Relaxed structures: ScInGa2O6

The Ga and In atoms of ScInGa2O6 were arranged in different patterns on the sites that they share. All patterns used one cell of 20 atoms with 6 of these sites, and the atoms and the lattice relaxed.

ScInGa2O6 (R3), R3 order with 54% unlike pairs, relaxed in PBEsol (VASP):
{"group": "R3", "cell": {"a": 5.218, "c": 13.914}, "sites": [["Ga", "3a", 0, 0, 0.6445], ["Ga", "3a", 0, 0, 0.8547], ["In", "3a", 0, 0, 0.1402], ["O", "9b", 0.0153, 0.3447, 0.9184], ["O", "9b", 0.0574, 0.6819, 0.417], ["Sc", "3a", 0, 0, 0.3543]]}

ScInGa2O6 (R3), R3 order with 100% unlike pairs, relaxed in PBEsol (VASP):
{"group": "R3", "cell": {"a": 5.221, "c": 13.786}, "sites": [["Ga", "3a", 0, 0, 0.1442], ["Ga", "3a", 0, 0, 0.6464], ["In", "3a", 0, 0, 0.8626], ["O", "9b", 0.0173, 0.6397, 0.4135], ["O", "9b", 0.0225, 0.3906, 0.9155], ["Sc", "3a", 0, 0, 0.3598]]}

ScInGa2O6 (R3), R3 order with 50% unlike pairs, relaxed in PBEsol (VASP):
{"group": "R3", "cell": {"a": 5.208, "c": 27.936}, "sites": [["Ga", "3a", 0, 0, 0.0728], ["Ga", "3a", 0, 0, 0.4272], ["Ga", "3a", 0, 0, 0.5745], ["Ga", "3a", 0, 0, 0.6792], ["In", "3a", 0, 0, 0.1801], ["In", "3a", 0, 0, 0.9303], ["O", "9b", 0.0132, 0.3099, 0.1213], ["O", "9b", 0.0203, 0.6676, 0.0425], ["O", "9b", 0.0484, 0.7002, 0.5411], ["O", "9b", 0.0577, 0.3734, 0.2925], ["Sc", "3a", 0, 0, 0.3249], ["Sc", "3a", 0, 0, 0.819]]}

ScInGa2O6 (R3), R3 order with 46% unlike pairs, relaxed in PBEsol (VASP):
{"group": "R3", "cell": {"a": 5.215, "c": 27.944}, "sites": [["Ga", "3a", 0, 0, 0.0711], ["Ga", "3a", 0, 0, 0.4253], ["Ga", "3a", 0, 0, 0.6805], ["Ga", "3a", 0, 0, 0.9287], ["In", "3a", 0, 0, 0.1775], ["In", "3a", 0, 0, 0.5737], ["O", "9b", 0.0024, 0.7195, 0.876], ["O", "9b", 0.0027, 0.6916, 0.3758], ["O", "9b", 0.0164, 0.3127, 0.121], ["O", "9b", 0.0165, 0.37, 0.2944], ["Sc", "3a", 0, 0, 0.3223], ["Sc", "3a", 0, 0, 0.8188]]}
